Relaxed structures: In2Se

Films of In2Se were cut with (001), (100) or (110) faces. Each has the bulk's composition, and bare surfaces. The in-plane lattice was held at the bulk's, and all atoms relaxed.

The (001) surface of In2Se (C2/m), 12.2 Å film, relaxed in PBEsol:
12
Lattice="4.3456 0 0 -2.1728 5.94 0 0 0 24.6005" pbc="T T F"
In 0 4.131 6.398
Se 2.173 3.275 8.18
In 2.173 0.518 8.397
In 0 3.639 10.083
Se 0 0.867 10.275
In 2.173 0.155 12.079
In 2.173 3.287 12.522
Se 0 2.575 14.325
In 2.173 5.743 14.517
In 2.173 2.923 16.203
Se 2.173 0.167 16.421
In 2.173 5.251 18.202

The (100) surface of In2Se (C2/m), 9.1 Å film, relaxed in PBEsol:
12
Lattice="4.3456 0 0 0 7.9555 0 0 0 21.0997" pbc="T T F"
In 2.173 4.371 6.938
In 2.173 1.065 7.182
Se 0 6.242 7.478
Se 0 2.302 8.901
In 2.173 6.753 9.332
In 2.173 3.828 10.101
In 0 0.625 10.999
In 0 5.655 11.768
Se 2.173 2.151 12.198
Se 2.173 6.167 13.622
In 0 3.388 13.917
In 0 0.082 14.162

The (110) surface of In2Se (C2/m), 7.8 Å film, relaxed in PBEsol:
12
Lattice="6.3249 0.0043 0 -1.523 6.3385 0 0 0 20.2825" pbc="T T F"
Se 3.709 4.579 6.443
In 4.891 2.498 7.652
In 1.403 4.014 7.857
In 4.655 6.123 8.386
In 2.38 1.244 8.918
Se 2.444 5.663 10.02
Se 5.303 3.638 10.262
In 0.566 1.714 11.364
In 3.092 3.178 11.896
In 0.019 5.283 12.426
In 4.38 0.464 12.63
Se 4.038 4.722 13.839
